Relaxed structures: Al4P3As

One point defect at a time was put into Al4P3As: P vacancy (site 1 of 3); Al-on-P antisite (site 1 of 3); As vacancy. The perfect cell has 32 atoms. Its lattice was held, and the atoms relaxed.

A neutral P vacancy (site 1 of 3) in Al4P3As (R3m), 32-atom cell, spin-polarized, relaxed in PBE (GPAW):
{"group": "R3m", "cell": {"a": 7.872, "c": 38.568}, "sites": [["Al", "3a", 0, 0, 0.2514], ["Al", "3a", 0, 0, 0.5019], ["Al", "3a", 0, 0, 0.7358], ["Al", "3a", 0, 0, 0.9997], ["Al", "9b", 0.0002, 0.5001, 0.2511], ["Al", "9b", 0.0032, 0.5016, 0.7491], ["Al", "9b", 0.0038, 0.5019, 0.5008], ["Al", "9b", 0.1672, 0.3343, 0.3352], ["As", "3a", 0, 0, 0.4379], ["As", "9b", 0.0141, 0.5071, 0.4356], ["P", "3a", 0, 0, 0.1876], ["P", "3a", 0, 0, 0.9379], ["P", "9b", 0.0017, 0.5009, 0.6873], ["P", "9b", 0.1667, 0.3334, 0.5223], ["P", "9b", 0.168, 0.3359, 0.2725]]}

A neutral Al-on-P antisite (site 1 of 3) in Al4P3As (R3m), 32-atom cell, spin-polarized, relaxed in PBE (GPAW):
{"group": "R3m", "cell": {"a": 7.872, "c": 38.568}, "sites": [["Al", "3a", 0, 0, 0.249], ["Al", "3a", 0, 0, 0.502], ["Al", "3a", 0, 0, 0.6894], ["Al", "3a", 0, 0, 0.7534], ["Al", "3a", 0, 0, 0.9987], ["Al", "9b", 0.0156, 0.5078, 0.9969], ["Al", "9b", 0.1669, 0.3338, 0.0818], ["Al", "9b", 0.167, 0.3339, 0.5835], ["Al", "9b", 0.1678, 0.3356, 0.8359], ["As", "3a", 0, 0, 0.4378], ["As", "9b", 0.1696, 0.3393, 0.7725], ["P", "3a", 0, 0, 0.1885], ["P", "3a", 0, 0, 0.9371], ["P", "9b", 0.0021, 0.501, 0.6864], ["P", "9b", 0.0032, 0.5016, 0.9358], ["P", "9b", 0.1668, 0.3335, 0.5219]]}

A neutral As vacancy in Al4P3As (R3m), 32-atom cell, relaxed in PBE (GPAW):
{"group": "R3m", "cell": {"a": 7.872, "c": 38.568}, "sites": [["Al", "3a", 0, 0, 0.2484], ["Al", "3a", 0, 0, 0.5008], ["Al", "3a", 0, 0, 0.7505], ["Al", "3a", 0, 0, 0.9975], ["Al", "9b", 0.0003, 0.5001, 0.4995], ["Al", "9b", 0.0003, 0.5002, 0.0016], ["Al", "9b", 0.0014, 0.5007, 0.75], ["Al", "9b", 0.1775, 0.355, 0.5833], ["As", "9b", 0.1676, 0.3351, 0.271], ["P", "3a", 0, 0, 0.1864], ["P", "3a", 0, 0, 0.4373], ["P", "3a", 0, 0, 0.6885], ["P", "9b", 0.0035, 0.5018, 0.6874], ["P", "9b", 0.1667, 0.3334, 0.7707], ["P", "9b", 0.1683, 0.3366, 0.5208]]}
